Relaxed structures: SrCu3Sn4O12

In SrCu3Sn4O12, one Cu atom in 6 was replaced by Fe or Ag. All runs used one cell of 40 atoms, in which the atoms and the lattice relaxed.

SrCu3Sn4O12 (Im-3), spin-polarized, relaxed in PBE (Quantum ESPRESSO):
{"group": "Im-3", "cell": {"a": 7.802}, "sites": [["Cu", "6b", 0, 0, 0.5], ["O", "24g", 0, 0.1715, 0.3091], ["Sn", "8c", 0.25, 0.25, 0.25], ["Sr", "2a", 0, 0, 0]]}

Fe substituting for Cu in SrCu3Sn4O12 (Im-3), 1 in 6, spin-polarized, relaxed in PBE (Quantum ESPRESSO):
{"group": "Pmmm", "cell": {"a": 7.781, "b": 7.824, "c": 7.853}, "sites": [["Cu", "1b", 0.5, 0, 0], ["Cu", "1d", 0.5, 0, 0.5], ["Cu", "1e", 0, 0.5, 0], ["Cu", "1f", 0.5, 0.5, 0], ["Cu", "1g", 0, 0.5, 0.5], ["Fe", "1c", 0, 0, 0.5], ["O", "4u", 0, 0.1734, 0.3075], ["O", "4v", 0.5, 0.3289, 0.1927], ["O", "4w", 0.3081, 0, 0.1711], ["O", "4x", 0.1926, 0.5, 0.3292], ["O", "4y", 0.1725, 0.3095, 0], ["O", "4z", 0.3216, 0.1853, 0.5], ["Sn", "8A", 0.2506, 0.2511, 0.2483], ["Sr", "1a", 0, 0, 0], ["Sr", "1h", 0.5, 0.5, 0.5]]}

Ag substituting for Cu in SrCu3Sn4O12 (Im-3), 1 in 6, spin-polarized, relaxed in PBE (Quantum ESPRESSO) (doubtful):
{"group": "Pmmm", "cell": {"a": 7.822, "b": 7.829, "c": 7.864}, "sites": [["Ag", "1c", 0, 0, 0.5], ["Cu", "1b", 0.5, 0, 0], ["Cu", "1d", 0.5, 0, 0.5], ["Cu", "1e", 0, 0.5, 0], ["Cu", "1f", 0.5, 0.5, 0], ["Cu", "1g", 0, 0.5, 0.5], ["O", "4u", 0, 0.1795, 0.2921], ["O", "4v", 0.5, 0.3293, 0.1902], ["O", "4w", 0.3093, 0, 0.1716], ["O", "4x", 0.1928, 0.5, 0.3303], ["O", "4y", 0.1752, 0.3129, 0], ["O", "4z", 0.3273, 0.1916, 0.5], ["Sn", "8A", 0.2517, 0.2517, 0.2484], ["Sr", "1a", 0, 0, 0], ["Sr", "1h", 0.5, 0.5, 0.5]]}
